Relaxed structures from a DFT study of Er on Ge's site in GeSi (F-43m)

They can include metastable forms and reference structures, such as a clean host or a free molecule. Learned potentials proposed many of the starting structures, and made any amorphous part.

A periodic cell (ErGe26Si27, charge -1), relaxed in r2SCAN:
54
Lattice="-8.3202 0 8.3202 0 8.3202 8.3202 -8.3202 8.3202 0" pbc="T T T"
Ge -2.702 0.139 2.708
Ge -5.537 2.815 2.762
Ge -8.262 5.512 2.797
Si -4.138 4.223 4.126
Si -6.907 6.994 4.129
Si -9.648 9.799 4.145
Ge -2.766 2.817 5.522
Ge -11.063 5.556 5.529
Ge -5.545 5.568 5.531
Ge -13.797 8.325 5.486
Ge -8.31 8.353 5.526
Ge -8.315 2.711 5.611
Si -6.912 4.167 6.924
Si -9.691 6.96 6.918
Si -4.14 6.992 6.888
Si -12.483 9.748 6.906
Si -6.9 9.746 6.898
Si -9.632 12.518 6.86
Ge -2.754 5.546 8.214
Ge -13.845 5.601 8.245
Ge -11.055 2.805 8.262
Ge -8.3 5.563 8.304
Ge -5.526 8.349 8.306
Ge -11.088 8.354 8.288
Ge -13.881 11.072 8.336
Ge -8.301 11.113 8.29
Er -8.74 15.89 8.822
Si -15.385 9.67 9.588
Si -6.891 12.52 9.642
Si -9.703 4.195 9.698
Si -12.495 6.992 9.683
Si -6.913 6.96 9.694
Si -9.685 9.723 9.685
Si -4.151 9.791 9.654
Si -12.449 12.488 9.684
Si -10.581 14.42 10.546
Ge -13.887 8.418 11.04
Ge -8.26 2.817 11.053
Ge -11.076 5.62 11.061
Ge -5.511 5.568 11.066
Ge -8.289 8.351 11.086
Ge -11.071 11.086 11.085
Si -15.237 12.526 12.431
Si -12.38 15.281 12.395
Si -9.696 6.988 12.481
Si -12.469 9.718 12.467
Si -6.903 9.738 12.486
Si -9.667 12.433 12.517
Ge -8.247 5.597 13.814
Ge -13.842 11.144 13.829
Ge -11.044 8.416 13.882
Si -12.449 12.515 15.241
Si -15.23 15.358 15.198
Si -9.587 9.622 15.419

A periodic cell (ErGe26Si27, charge +1), relaxed in r2SCAN:
54
Lattice="-8.3202 0 8.3202 0 8.3202 8.3202 -8.3202 8.3202 0" pbc="T T T"
Ge -5.565 2.894 2.758
Ge -2.869 0.234 2.862
Ge -8.341 5.557 2.878
Si -4.156 4.251 4.16
Si -6.919 7.003 4.173
Si -9.671 9.809 4.216
Ge -5.411 0.185 5.411
Ge -8.326 2.709 5.628
Ge -2.752 2.897 5.567
Ge -11.057 5.535 5.575
Ge -5.564 5.583 5.563
Ge -8.325 8.354 5.564
Si -6.931 4.162 6.932
Si -9.692 6.955 6.946
Si -4.173 7.004 6.918
Si -12.424 9.791 6.95
Si -6.932 9.756 6.93
Si -9.662 12.587 6.976
Ge -11.02 2.736 8.299
Ge -5.625 2.707 8.325
Ge -8.319 5.542 8.319
Ge -13.785 5.573 8.301
Ge -2.875 5.557 8.341
Ge -11.075 8.351 8.314
Ge -5.566 8.353 8.322
Ge -8.319 11.132 8.323
Er -8.354 15.66 8.35
Si -15.406 9.555 9.561
Si -9.707 4.168 9.709
Si -12.469 7.001 9.721
Si -6.944 6.954 9.693
Si -9.707 9.749 9.708
Si -4.22 9.812 9.666
Si -12.547 12.401 9.7
Si -6.973 12.583 9.67
Si -10.187 15.04 10.188
Ge -8.299 2.731 11.018
Ge -5.574 5.532 11.055
Ge -11.074 5.59 11.078
Ge -13.898 8.398 11.061
Ge -8.312 8.351 11.076
Ge -11.106 11.098 11.11
Si -6.952 9.79 12.428
Si -15.253 12.428 12.426
Si -12.444 15.194 12.444
Si -9.718 7.004 12.472
Si -12.478 9.696 12.483
Si -9.697 12.407 12.549
Ge -8.293 5.573 13.784
Ge -11.058 8.4 13.903
Ge -13.851 11.104 13.852
Si -14.834 15.119 14.835
Si -12.43 12.433 15.255
Si -9.561 9.562 15.411

A periodic cell (ErGe26Si27, charge +1), relaxed in r2SCAN:
54
Lattice="-8.3202 0 8.3202 0 8.3202 8.3202 -8.3202 8.3202 0" pbc="T T T"
Ge -8.345 10.929 2.638
Ge -5.557 2.899 2.704
Ge -8.352 5.599 2.775
Ge -3.016 0.06 2.987
Si -4.157 4.238 4.132
Si -6.917 6.984 4.123
Si -9.738 9.724 4.185
Ge -5.548 0.378 5.522
Ge -2.724 2.906 5.533
Ge -5.557 5.589 5.525
Ge -8.326 8.325 5.528
Ge -11.057 5.478 5.577
Si -6.922 4.165 6.893
Si -9.69 6.928 6.916
Si -4.154 6.984 6.886
Si -6.925 9.717 6.897
Si -9.635 12.599 6.944
Si -12.388 9.854 6.978
Er -8.143 15.584 8.114
Ge -13.716 5.527 8.247
Ge -5.609 2.762 8.335
Ge -8.32 5.513 8.293
Ge -2.799 5.602 8.32
Ge -11.063 8.338 8.281
Ge -5.559 8.323 8.297
Ge -2.671 10.937 8.319
Ge -8.3 11.121 8.274
Si -15.374 9.512 9.486
Si -6.968 12.593 9.616
Si -9.7 4.115 9.675
Si -6.944 6.926 9.665
Si -12.447 6.982 9.685
Si -9.693 9.749 9.666
Si -4.212 9.725 9.706
Si -12.487 12.456 9.677
Si -10.028 15.282 10.001
Ge -11.06 5.549 11.038
Ge -5.606 5.477 11.033
Ge -8.309 8.339 11.036
Ge -13.882 8.379 11.022
Ge -11.094 11.094 11.066
Si -15.282 12.311 12.346
Si -9.708 6.983 12.425
Si -12.46 9.678 12.441
Si -7.005 9.852 12.365
Si -9.701 12.454 12.459
Si -12.7 15.087 12.676
Ge -8.26 5.527 13.685
Ge -13.841 11.062 13.819
Ge -11.043 8.378 13.863
Ge -8.364 11.076 13.907
Si -14.547 14.896 14.524
Si -12.374 12.321 15.258
Si -9.512 9.513 15.363

A periodic cell (ErGe26Si27, atomic moments summing to 0.5 μB), relaxed in r2SCAN:
54
Lattice="-8.3202 0 8.3202 0 8.3202 8.3202 -8.3202 8.3202 0" pbc="T T T"
Ge -2.711 0.27 2.709
Ge -5.574 2.861 2.76
Ge -8.314 5.509 2.875
Si -4.161 4.231 4.143
Si -6.926 7.002 4.164
Si -9.644 9.84 4.194
Ge -5.382 0.031 5.386
Ge -8.295 2.662 5.638
Ge -2.775 2.861 5.555
Ge -11.053 5.542 5.55
Ge -5.572 5.56 5.553
Ge -8.332 8.357 5.552
Si -6.931 4.15 6.946
Si -9.703 6.959 6.936
Si -4.175 6.998 6.899
Si -12.469 9.741 6.906
Si -6.925 9.756 6.914
Si -9.658 12.554 6.925
Ge -11.053 2.796 8.269
Ge -2.856 5.528 8.273
Ge -13.858 5.606 8.28
Ge -8.314 5.561 8.313
Ge -11.098 8.35 8.303
Ge -5.554 8.356 8.313
Ge -13.939 11 8.328
Ge -8.329 11.115 8.308
Er -8.601 15.733 8.65
Si -15.415 9.598 9.614
Si -4.206 9.832 9.644
Si -9.71 4.192 9.705
Si -12.499 6.995 9.706
Si -6.931 6.961 9.695
Si -9.71 9.729 9.699
Si -12.538 12.412 9.676
Si -6.96 12.55 9.656
Si -10.481 14.675 10.453
Ge -8.265 2.805 11.047
Ge -11.09 5.605 11.074
Ge -5.536 5.556 11.052
Ge -8.311 8.348 11.082
Ge -13.898 8.409 11.067
Ge -11.09 11.104 11.1
Si -12.294 15.223 12.306
Si -15.248 12.518 12.445
Si -9.718 6.996 12.481
Si -12.482 9.726 12.479
Si -6.903 9.727 12.458
Si -9.667 12.379 12.579
Ge -8.282 5.607 13.829
Ge -13.86 11.143 13.847
Ge -11.067 8.413 13.892
Si -15.076 15.331 15.052
Si -12.464 12.51 15.249
Si -9.598 9.582 15.432

A periodic cell (ErGe26Si27, atomic moments summing to 0.5 μB), relaxed in r2SCAN:
54
Lattice="-8.3202 0 8.3202 0 8.3202 8.3202 -8.3202 8.3202 0" pbc="T T T"
Ge -5.567 2.857 2.792
Ge -2.853 0.17 2.863
Ge -8.33 5.551 2.887
Si -4.176 4.244 4.182
Si -6.933 7.013 4.186
Si -9.692 9.8 4.199
Ge -5.498 0.176 5.504
Ge -8.371 2.75 5.637
Ge -2.784 2.857 5.571
Ge -11.105 5.582 5.576
Ge -5.58 5.593 5.581
Ge -8.343 8.367 5.577
Si -4.184 7.011 6.935
Si -6.942 9.759 6.95
Si -6.951 4.18 6.958
Si -9.716 6.97 6.962
Si -12.476 9.803 6.985
Si -9.706 12.552 6.974
Ge -11.038 2.75 8.308
Ge -8.332 5.57 8.343
Ge -2.878 5.55 8.327
Ge -11.103 8.367 8.334
Ge -5.567 8.367 8.35
Ge -8.337 11.132 8.342
Er -8.288 15.768 8.342
Ge -5.624 2.757 8.373
Ge -13.798 5.545 8.356
Si -15.392 9.614 9.597
Si -9.718 4.181 9.725
Si -12.491 7.011 9.745
Si -6.95 6.972 9.726
Si -9.731 9.76 9.736
Si -4.192 9.8 9.7
Si -12.552 12.466 9.724
Si -6.972 12.552 9.713
Si -10.137 15.011 10.135
Ge -8.307 2.755 11.048
Ge -11.095 5.591 11.098
Ge -5.565 5.582 11.115
Ge -13.905 8.421 11.091
Ge -8.329 8.366 11.107
Ge -11.119 11.137 11.127
Si -15.276 12.464 12.444
Si -9.742 7.013 12.494
Si -12.494 9.737 12.505
Si -6.982 9.803 12.484
Si -12.497 15.307 12.508
Si -9.716 12.465 12.564
Ge -8.356 5.548 13.798
Ge -11.085 8.418 13.914
Ge -13.874 11.134 13.879
Si -14.817 14.963 14.812
Si -12.437 12.46 15.283
Si -9.584 9.596 15.415

A periodic cell (ErGe63Si64, charge -1), relaxed in r2SCAN:
128
Lattice="-11.0936 0 11.0936 0 11.0936 11.0936 -11.0936 11.0936 0" pbc="T T T"
Ge -2.758 0.104 2.762
Ge -5.55 2.771 2.782
Ge -8.318 5.542 2.777
Ge -11.027 8.293 2.802
Si -4.158 4.162 4.161
Si -6.931 6.933 4.161
Si -9.671 9.732 4.166
Si -12.441 12.524 4.166
Ge -13.849 8.326 5.543
Ge -11.096 11.089 5.547
Ge -5.549 5.543 5.551
Ge -8.321 8.311 5.555
Ge -5.546 11.084 5.552
Ge -13.871 13.865 5.551
Si -6.935 4.155 6.938
Si -9.704 6.913 6.94
Si -4.158 6.933 6.931
Si -12.476 9.703 6.945
Si -6.936 9.7 6.938
Si -15.263 12.474 6.93
Si -9.702 12.48 6.927
Si -12.479 15.253 6.93
Ge -8.324 5.532 8.333
Ge -11.087 8.311 8.322
Ge -5.553 8.31 8.322
Ge -13.87 11.095 8.319
Ge -8.319 11.095 8.322
Ge -16.64 13.863 8.324
Ge -11.093 13.864 8.318
Ge -13.868 16.636 8.319
Si -9.71 4.132 9.713
Si -12.475 6.925 9.709
Si -6.93 6.913 9.712
Si -15.254 9.705 9.707
Si -9.702 9.7 9.706
Si -4.166 9.733 9.668
Si -18.037 12.479 9.708
Si -12.478 12.476 9.707
Si -6.924 12.478 9.706
Si -15.261 15.254 9.71
Si -9.698 15.252 9.7
Si -12.439 18.021 9.668
Ge -2.784 8.307 11.011
Ge -16.633 5.543 11.094
Ge -11.092 5.533 11.097
Ge -13.866 8.316 11.091
Ge -8.317 8.31 11.091
Ge -16.645 11.093 11.091
Ge -11.09 11.088 11.095
Ge -5.542 11.089 11.099
Ge -19.457 13.817 11.115
Ge -13.869 13.864 11.09
Ge -8.316 13.864 11.094
Ge -16.658 16.614 11.11
Ge -11.089 16.633 11.093
Er -11.545 21.526 11.607
Si -4.163 12.524 12.447
Si -9.671 18.023 12.447
Si -12.481 4.148 12.484
Si -15.254 6.933 12.484
Si -9.704 6.925 12.479
Si -18.037 9.707 12.476
Si -12.479 9.7 12.482
Si -6.941 9.704 12.478
Si -20.876 12.414 12.457
Si -15.254 12.476 12.48
Si -9.703 12.476 12.482
Si -18.053 15.216 12.47
Si -12.476 15.24 12.481
Si -6.929 15.251 12.483
Si -15.241 18.026 12.464
Si -13.339 19.974 13.326
Ge -13.863 5.545 13.864
Ge -16.645 8.325 13.863
Ge -11.088 8.316 13.869
Ge -5.536 8.329 13.851
Ge -19.402 11.132 13.86
Ge -13.865 11.092 13.868
Ge -8.315 11.095 13.873
Ge -22.138 13.886 13.863
Ge -16.64 13.866 13.867
Ge -11.086 13.864 13.873
Ge -19.4 16.637 13.863
Ge -13.851 16.639 13.862
Si -15.241 15.25 15.245
Si -18.011 18.03 15.24
Si -15.213 20.812 15.218
Si -12.482 6.933 15.255
Si -15.253 9.702 15.254
Si -9.702 9.704 15.257
Si -18.009 12.473 15.262
Si -12.475 12.475 15.258
Si -6.926 12.472 15.269
Si -20.792 15.27 15.258
Si -9.705 15.251 15.266
Si -12.454 18.005 15.272
Ge -11.089 5.546 16.636
Ge -13.861 8.325 16.645
Ge -11.088 11.089 16.649
Ge -19.406 13.869 16.633
Ge -13.862 13.866 16.644
Ge -8.321 13.86 16.645
Ge -16.63 16.639 16.634
Ge -19.398 19.409 16.633
Ge -16.629 22.165 16.636
Ge -11.099 16.599 16.681
Si -12.474 9.704 18.039
Si -15.256 12.475 18.014
Si -9.706 12.477 18.043
Si -18.018 15.248 18.023
Si -20.791 18.014 18.005
Si -15.238 18.028 18.02
Si -18.017 20.799 18.021
Si -12.465 15.202 18.072
Ge -13.857 11.13 19.404
Ge -16.629 13.867 19.411
Ge -19.402 16.641 19.405
Ge -13.859 16.635 19.408
Ge -22.129 19.418 19.393
Ge -16.633 19.408 19.406
Ge -19.395 22.177 19.4
Ge -11.114 13.797 19.48
Si -15.252 15.265 20.799
Si -18.006 18.013 20.798
Si -20.792 20.843 20.787
Si -12.453 12.379 20.902
Ge -13.856 13.878 22.143
Ge -19.396 19.422 22.134

A periodic cell (ErGe63Si64, charge +1), relaxed in r2SCAN:
128
Lattice="-11.0936 0 11.0936 0 11.0936 11.0936 -11.0936 11.0936 0" pbc="T T T"
Ge -5.567 2.794 2.776
Ge -2.76 5.52 2.759
Ge -8.317 5.58 2.771
Ge -11.085 8.291 2.838
Ge -2.894 0.133 2.894
Si -4.16 4.164 4.159
Si -6.925 6.95 4.164
Si -9.685 9.724 4.178
Si -12.456 12.515 4.197
Ge -5.546 0.017 5.545
Ge -8.315 2.796 5.523
Ge -5.546 5.549 5.545
Ge -0.001 5.512 5.514
Ge -5.547 11.078 5.545
Ge -8.318 13.852 5.537
Ge -2.777 2.794 5.566
Ge -11.09 5.51 5.577
Ge -13.865 8.312 5.557
Ge -8.326 8.308 5.561
Ge -11.098 11.085 5.559
Si -6.931 4.163 6.931
Si -9.707 6.912 6.946
Si -4.165 6.95 6.924
Si -12.476 9.694 6.944
Si -6.937 9.702 6.936
Si -15.246 12.478 6.939
Si -9.703 12.475 6.934
Si -12.475 15.267 6.947
Ge -8.19 0.132 8.19
Ge -5.524 2.795 8.315
Ge -8.333 5.516 8.332
Ge -2.772 5.58 8.316
Ge -16.626 8.313 8.319
Ge -11.092 8.305 8.326
Ge -5.562 8.308 8.325
Ge -13.863 11.087 8.321
Ge -8.323 11.088 8.322
Ge -11.097 13.86 8.317
Ge -5.539 13.853 8.316
Ge -8.315 16.617 8.314
Si -9.716 4.115 9.715
Si -12.475 6.912 9.709
Si -6.946 6.912 9.706
Si -15.24 9.695 9.709
Si -9.706 9.697 9.706
Si -4.178 9.723 9.684
Si -17.988 12.515 9.726
Si -12.477 12.472 9.707
Si -6.935 12.476 9.702
Si -9.702 15.236 9.7
Si -15.235 15.269 9.707
Si -12.453 18.034 9.723
Ge -11.093 5.52 11.092
Ge -5.579 5.51 11.089
Ge -19.344 8.298 11.089
Ge -13.858 8.305 11.092
Ge -8.327 8.304 11.091
Ge -2.84 8.291 11.085
Ge -16.625 11.086 11.087
Ge -11.092 11.084 11.092
Ge -5.56 11.086 11.097
Ge -19.46 13.806 11.12
Ge -13.867 13.861 11.086
Ge -8.319 13.86 11.096
Ge -11.091 16.618 11.09
Ge -5.516 16.606 11.094
Er -11.107 21.3 11.105
Si -20.879 12.333 12.404
Si -12.472 4.118 12.47
Si -15.24 6.914 12.477
Si -9.71 6.912 12.474
Si -18.008 9.724 12.498
Si -12.477 9.696 12.477
Si -6.945 9.695 12.475
Si -15.249 12.475 12.479
Si -9.708 12.472 12.476
Si -4.197 12.515 12.455
Si -18.052 15.209 12.475
Si -12.48 15.236 12.479
Si -6.948 15.267 12.474
Si -15.292 17.971 12.496
Si -9.724 18.034 12.451
Si -12.917 20.546 12.916
Ge -22.16 13.81 13.82
Ge -16.623 8.311 13.858
Ge -11.093 8.304 13.858
Ge -5.559 8.312 13.863
Ge -19.416 11.118 13.863
Ge -13.861 11.088 13.861
Ge -8.322 11.087 13.862
Ge -16.646 13.851 13.866
Ge -11.087 13.861 13.866
Ge -19.42 16.616 13.858
Ge -13.869 16.614 13.868
Si -12.478 6.914 15.239
Si -15.247 9.703 15.247
Si -9.709 9.695 15.24
Si -12.48 12.475 15.248
Si -6.94 12.479 15.245
Si -20.804 15.211 15.226
Si -9.708 15.269 15.235
Si -18.032 18.001 15.246
Si -18.017 12.46 15.261
Si -15.257 15.229 15.257
Si -12.497 17.971 15.291
Si -15.291 20.778 15.29
Ge -13.858 8.31 16.623
Ge -8.32 8.313 16.625
Ge -11.087 11.087 16.625
Ge -13.866 13.851 16.646
Ge -16.638 16.628 16.637
Si -12.498 9.724 18.008
Si -15.262 12.46 18.016
Si -9.726 12.515 17.987
Si -18.021 15.232 18.019
Si -20.782 17.973 17.985
Si -15.247 18.001 18.031
Si -17.987 20.777 17.986
Si -12.476 15.209 18.051
Ge -11.09 8.297 19.343
Ge -13.865 11.118 19.414
Ge -13.859 16.616 19.419
Ge -11.12 13.806 19.459
Si -20.389 20.585 20.388
Si -15.228 15.212 20.802
Si -17.986 17.973 20.781
Si -12.406 12.334 20.877
Ge -13.822 13.81 22.157

A periodic cell (ErGe26Si27, charge -1), relaxed in r2SCAN:
54
Lattice="-8.3202 0 8.3202 0 8.3202 8.3202 -8.3202 8.3202 0" pbc="T T T"
Er -7.936 8.664 0.863
Ge -0.111 2.788 2.826
Ge -2.777 5.564 2.794
Ge -5.492 8.261 2.838
Si -4.205 4.157 4.12
Si -7.002 6.898 4.117
Si -9.802 9.649 4.133
Ge -2.818 2.765 5.512
Ge -5.581 5.546 5.514
Ge -8.366 8.299 5.521
Ge -5.576 11.063 5.547
Ge -8.296 13.928 5.646
Ge -2.695 8.345 5.655
Si -6.997 4.155 6.862
Si -9.753 6.902 6.902
Si -4.168 6.915 6.911
Si -12.506 9.658 6.852
Si -6.973 9.686 6.922
Si -9.745 12.489 6.901
Ge -5.663 2.664 8.167
Ge -2.91 5.401 8.294
Ge -8.356 5.52 8.301
Ge -11.125 8.306 8.293
Ge -5.578 8.284 8.295
Ge -8.364 11.084 8.288
Si -9.87 15.168 9.561
Si -9.768 4.159 9.693
Si -12.496 6.904 9.686
Si -6.972 6.916 9.694
Si -9.727 9.688 9.687
Si -4.196 9.708 9.664
Si -12.639 12.324 9.676
Si -6.976 12.497 9.662
Si -14.463 10.541 10.514
Ge -2.842 8.253 11.026
Ge -5.597 11.088 11.043
Ge -8.425 13.863 11.011
Ge -5.609 5.488 11.066
Ge -8.352 8.298 11.092
Ge -11.131 11.048 11.069
Si -9.744 12.461 12.441
Si -12.546 15.224 12.43
Si -9.71 6.936 12.535
Si -6.967 9.717 12.461
Si -15.312 12.478 12.52
Si -12.442 9.668 12.55
Ge -5.593 8.275 13.821
Ge -8.405 11.061 13.841
Ge -11.146 13.84 13.819
Si -12.504 12.465 15.247
Si -9.554 9.654 15.406
Si -15.292 15.414 15.361
Ge -11.105 11.062 16.588
Ge -13.902 13.87 16.582

A periodic cell (ErGe26Si27, charge +1), relaxed in r2SCAN:
54
Lattice="-8.3202 0 8.3202 0 8.3202 8.3202 -8.3202 8.3202 0" pbc="T T T"
Er -8.625 8.192 1.015
Si -4.145 4.172 4.046
Si -6.97 6.985 4.032
Si -9.647 9.646 4.011
Ge -2.755 2.734 5.376
Ge -5.577 5.548 5.394
Ge -8.325 8.307 5.495
Ge -11.094 5.524 5.569
Ge -8.278 2.701 5.653
Ge -13.973 8.346 5.731
Si -9.63 12.42 6.747
Si -4.266 7.026 6.763
Si -6.888 4.22 6.896
Si -9.693 6.938 6.912
Si -6.951 9.719 6.878
Si -12.399 9.758 6.893
Ge -2.711 5.645 7.879
Ge -5.275 3.035 8.24
Ge -8.298 5.556 8.298
Ge -11.069 8.331 8.296
Ge -5.588 8.323 8.277
Ge -8.341 11.085 8.279
Si -4.187 9.716 9.637
Si -14.949 9.983 9.598
Si -6.92 12.456 9.639
Si -9.704 4.158 9.652
Si -12.469 6.932 9.651
Si -6.937 6.948 9.701
Si -9.686 9.701 9.699
Si -12.255 12.703 9.873
Si -10.451 14.49 10.059
Ge -8.243 2.801 11.007
Ge -11.055 5.573 11.037
Ge -13.825 8.37 11.009
Ge -5.554 5.613 11.146
Ge -8.301 8.327 11.108
Ge -2.943 8.251 11.114
Ge -11.033 11.064 11.143
Ge -5.568 11.063 11.067
Ge -8.343 13.75 11.073
Si -9.699 6.942 12.477
Si -12.487 9.712 12.481
Si -6.916 9.701 12.518
Si -15.241 12.503 12.483
Si -9.66 12.409 12.594
Si -12.588 15.284 12.66
Ge -8.239 5.623 13.862
Ge -11.025 8.386 13.867
Ge -13.859 11.106 13.85
Si -12.474 12.467 15.27
Si -9.566 9.578 15.398
Si -15.426 15.361 15.495
Ge -11.062 11.053 16.584
Ge -13.879 13.874 16.588

A periodic cell (ErGe63Si64, atomic moments summing to 0.5 μB), relaxed in r2SCAN:
128
Lattice="-11.0936 0 11.0936 0 11.0936 11.0936 -11.0936 11.0936 0" pbc="T T T"
Ge -2.782 0.161 2.788
Ge -5.559 2.789 2.777
Ge -8.318 5.562 2.773
Ge -11.037 8.277 2.835
Si -4.151 4.165 4.157
Si -6.921 6.942 4.157
Si -9.668 9.739 4.171
Si -12.426 12.539 4.193
Ge -8.313 2.774 5.54
Ge -5.542 5.543 5.545
Ge -13.847 8.323 5.542
Ge -16.615 11.087 5.526
Ge -5.54 11.087 5.546
Ge -8.318 8.303 5.554
Ge -11.086 11.089 5.557
Ge -13.864 13.881 5.562
Si -6.927 4.159 6.932
Si -9.703 6.913 6.939
Si -4.155 6.942 6.925
Si -12.468 9.703 6.943
Si -6.928 9.702 6.932
Si -15.247 12.476 6.932
Si -9.691 12.483 6.93
Si -12.47 15.264 6.945
Ge -8.228 0.039 8.232
Ge -8.321 5.522 8.328
Ge -2.768 5.562 8.322
Ge -16.625 8.307 8.317
Ge -11.083 8.305 8.323
Ge -5.549 8.305 8.322
Ge -13.86 11.089 8.319
Ge -8.312 11.089 8.319
Ge -16.628 13.866 8.316
Ge -11.086 13.86 8.319
Si -9.707 4.127 9.713
Si -12.47 6.92 9.708
Si -6.933 6.915 9.709
Si -15.242 9.7 9.704
Si -9.698 9.703 9.702
Si -4.166 9.739 9.675
Si -18.013 12.489 9.711
Si -12.472 12.477 9.705
Si -6.924 12.484 9.698
Si -9.693 15.247 9.7
Si -15.244 15.253 9.701
Si -12.432 18.032 9.693
Ge -2.826 8.277 11.041
Ge -16.625 5.536 11.089
Ge -11.087 5.525 11.094
Ge -19.378 8.328 11.052
Ge -13.856 8.31 11.09
Ge -8.318 8.307 11.089
Ge -16.631 11.084 11.088
Ge -11.086 11.085 11.09
Ge -5.55 11.09 11.093
Ge -19.466 13.793 11.112
Ge -13.863 13.86 11.089
Ge -8.312 13.86 11.093
Ge -16.674 16.584 11.091
Ge -11.083 16.625 11.091
Er -11.4 21.382 11.409
Si -20.911 12.379 12.425
Si -4.188 12.541 12.434
Si -9.686 18.035 12.439
Si -12.477 4.144 12.483
Si -15.246 6.93 12.478
Si -9.702 6.921 12.476
Si -18.027 9.717 12.484
Si -12.474 9.703 12.478
Si -6.936 9.703 12.475
Si -15.248 12.475 12.478
Si -9.701 12.477 12.476
Si -18.062 15.199 12.472
Si -12.473 15.242 12.477
Si -6.939 15.267 12.474
Si -15.288 17.977 12.468
Si -13.198 20.175 13.205
Ge -19.411 11.14 13.848
Ge -13.855 5.543 13.862
Ge -16.632 8.322 13.858
Ge -11.086 8.311 13.861
Ge -5.536 8.322 13.852
Ge -13.861 11.086 13.866
Ge -8.315 11.09 13.863
Ge -22.138 13.867 13.85
Ge -16.637 13.857 13.864
Ge -11.085 13.859 13.866
Ge -19.4 16.63 13.859
Ge -13.856 16.631 13.86
Si -9.699 9.7 15.247
Si -15.242 15.245 15.247
Si -20.788 15.259 15.249
Si -9.699 15.252 15.247
Si -18.014 18.025 15.242
Si -15.213 20.817 15.218
Si -12.472 6.931 15.252
Si -15.248 9.703 15.254
Si -18.013 12.471 15.258
Si -12.473 12.474 15.252
Si -6.928 12.476 15.252
Si -12.464 17.978 15.293
Ge -13.852 8.322 16.639
Ge -11.083 11.084 16.636
Ge -19.402 13.867 16.632
Ge -13.861 13.856 16.641
Ge -22.181 16.628 16.632
Ge -16.625 16.638 16.631
Ge -19.405 19.401 16.631
Ge -11.086 16.584 16.678
Si -12.478 9.719 18.034
Si -15.252 12.47 18.019
Si -9.708 12.489 18.018
Si -18.013 15.252 18.017
Si -20.789 18.003 18.006
Si -15.236 18.025 18.019
Si -17.98 20.782 17.985
Si -12.466 15.199 18.065
Ge -13.842 11.141 19.42
Ge -16.627 13.866 19.406
Ge -19.403 16.632 19.406
Ge -13.851 16.63 19.405
Ge -22.142 19.419 19.385
Ge -11.106 13.795 19.472
Si -20.644 20.806 20.646
Si -15.243 15.258 20.792
Si -18.002 18.003 20.793
Si -12.417 12.379 20.92
Ge -13.845 13.867 22.144

A periodic cell (ErGe63Si64, atomic moments summing to 0.5 μB), relaxed in r2SCAN:
128
Lattice="-11.0936 0 11.0936 0 11.0936 11.0936 -11.0936 11.0936 0" pbc="T T T"
Ge -8.257 8.264 0.055
Ge -11.084 13.818 2.736
Ge -2.77 5.53 2.766
Ge -8.324 5.561 2.774
Ge -5.55 8.31 2.771
Ge -2.861 0.042 2.86
Si -4.166 4.163 4.16
Si -6.943 6.944 4.167
Si -9.709 9.723 4.152
Si -12.478 12.49 4.173
Ge -8.32 2.783 5.536
Ge -5.554 5.546 5.547
Ge -8.335 8.327 5.548
Ge -2.778 8.309 5.542
Ge -8.327 13.861 5.55
Ge -11.103 16.601 5.522
Ge -5.559 -0.002 5.559
Ge -2.781 2.778 5.552
Ge -11.095 5.528 5.566
Ge -11.102 11.087 5.552
Ge -5.546 11.091 5.552
Si -6.944 4.168 6.938
Si -9.713 6.934 6.938
Si -4.172 6.941 6.935
Si -12.487 9.703 6.94
Si -6.939 9.709 6.934
Si -15.258 12.481 6.935
Si -9.714 12.477 6.937
Si -12.49 15.255 6.94
Ge -8.297 0.14 8.297
Ge -5.542 2.785 8.318
Ge -8.332 5.545 8.329
Ge -2.78 5.56 8.323
Ge -16.645 8.32 8.329
Ge -11.101 8.314 8.327
Ge -5.553 8.324 8.327
Ge -0.077 8.286 8.271
Ge -13.873 11.092 8.324
Ge -8.326 11.09 8.324
Ge -11.103 13.862 8.322
Ge -5.548 13.859 8.329
Ge -8.331 16.632 8.329
Si -9.711 4.144 9.706
Si -12.482 6.924 9.714
Si -6.941 6.934 9.709
Si -15.254 9.705 9.712
Si -9.713 9.705 9.71
Si -4.162 9.719 9.7
Si -12.486 12.479 9.71
Si -6.939 12.475 9.712
Si -9.715 15.244 9.711
Si -15.252 15.26 9.711
Si -18.008 12.535 9.753
Si -12.505 18.031 9.752
Er -10.735 21.381 10.868
Ge -11.096 5.529 11.096
Ge -5.564 5.534 11.093
Ge -13.869 8.313 11.096
Ge -8.329 8.315 11.098
Ge -2.827 8.313 11.131
Ge -16.639 11.094 11.095
Ge -11.1 11.089 11.097
Ge -5.554 11.085 11.101
Ge -2.708 13.787 11.079
Ge -19.432 13.874 11.137
Ge -13.873 13.862 11.095
Ge -8.325 13.861 11.098
Ge -11.102 16.626 11.097
Ge -5.505 16.583 11.101
Si -20.863 12.418 12.386
Si -12.48 4.133 12.475
Si -15.252 6.923 12.48
Si -9.716 6.926 12.481
Si -18.026 9.744 12.511
Si -12.486 9.704 12.483
Si -6.943 9.702 12.485
Si -15.26 12.485 12.489
Si -9.715 12.48 12.482
Si -4.172 12.489 12.475
Si -12.493 15.249 12.489
Si -18.036 15.26 12.489
Si -6.942 15.253 12.484
Si -15.29 17.997 12.492
Si -9.755 18.033 12.497
Si -12.659 20.786 12.626
Ge -8.336 5.539 13.876
Ge -11.1 8.312 13.867
Ge -13.87 11.091 13.869
Ge -8.327 11.092 13.869
Ge -19.435 11.151 13.866
Ge -16.65 13.868 13.874
Ge -11.098 13.864 13.87
Ge -5.555 13.869 13.869
Ge -13.878 16.634 13.876
Ge -16.659 19.402 13.877
Ge -11.143 19.42 13.899
Si -12.484 6.922 15.249
Si -20.815 15.215 15.23
Si -9.713 15.262 15.248
Si -15.259 9.705 15.252
Si -9.714 9.705 15.25
Si -18.023 12.477 15.269
Si -12.492 12.486 15.259
Si -6.937 12.478 15.254
Si -15.264 15.249 15.267
Si -18.046 18.021 15.266
Si -12.488 17.998 15.281
Si -15.291 20.783 15.291
Ge -8.337 8.322 16.65
Ge -11.097 11.092 16.634
Ge -13.875 13.865 16.655
Ge -16.653 16.636 16.652
Ge -13.873 19.4 16.653
Si -12.522 9.744 18.014
Si -15.264 12.474 18.032
Si -9.751 12.531 18.004
Si -18.036 15.246 18.037
Si -12.483 15.245 18.045
Si -20.819 17.993 18.005
Si -15.26 18.016 18.041
Si -18.049 20.816 18.048
Ge -13.862 11.141 19.438
Ge -11.137 13.846 19.448
Ge -13.871 16.626 19.427
Si -20.12 20.179 20.105
Si -15.209 15.195 20.815
Si -17.984 17.974 20.81
Si -12.348 12.342 20.886
